Crystal record: Cd2CuGeO4 (Cm)

This crystal was derived from Mg2SnGeO4 (Cm; itself made from SnO by substitution) by replacing Sn by Cu, then replacing Mg by Cd.

How was it computed?
We optimised the atoms and lattice with plane-wave PBE in VASP, keeping the symmetry. For comparison we relaxed it with the machine-learned potential SevenNet-0 and r2SCAN (VASP).

Computing times, on virtual CPUs of a shared server
Method | k-points | Work | Runs | Total CPU time
PBE (VASP) | 13×13×4 | 4 cells of 8 atoms, relaxed | 29 | 2.6 h
r2SCAN (VASP) | 13×13×4 | 4 cells of 8 atoms, relaxed | 25 | 19 h
SevenNet-0 | n/a | 4 cells of 8 atoms, relaxed, some with phonons and elastic constants | 188 | 1.7 min
This crystal was computed as one of a series. A total includes any relaxation, mostly from another method's geometry, and further runs for band edges, spin states, other properties or references, whose cells and meshes can differ.

An atom moved by 1.1 Å as the cell relaxed, so its bonds may not be those that it was built with. The cell's proportions changed by 76% as it relaxed. A machine-learned potential finds that this structure, once disturbed, distorts and gains at least 77 meV per atom. The density of states is a broadened average over interpolated bands, and can be 20% or more from the value at the Fermi level itself.

What does the calculation predict?
Method | Formation energy (eV/atom) | Volume per atom (Å³) | Density of states at E_F (states/eV per atom)
PBE | −0.854 | 14.69 | 0.31
SevenNet-0 | −0.920 | 14.28 | n/a
r2SCAN | n/a | 14.01 | 0.26

It has no band gap in PBE, and the states at the Fermi level are mainly O p and Cu d. Local-orbital PBE in the program CP2K has no result, as it failed a test of convergence.

What is known of its stability?
At 0 K, SevenNet-0 finds it unstable against strain.

Where are the atoms?
The crystal is monoclinic (Cm). Its primitive cell in POSCAR format:
Cd2CuGeO4
1.0
-0.5579 1.7602 -3.09
-0.5579 -1.7602 -3.09
-10.8409 0 -0.2084
O Cd Ge Cu
4 2 1 1
Direct
0.3704 0.3704 0.9612
0.8638 0.8638 0.5001
0.7411 0.7411 0.2167
0.1353 0.1353 0.6739
0.0192 0.0192 0.0472
0.4344 0.4344 0.7588
0.195 0.195 0.4958
0.2408 0.2408 0.2633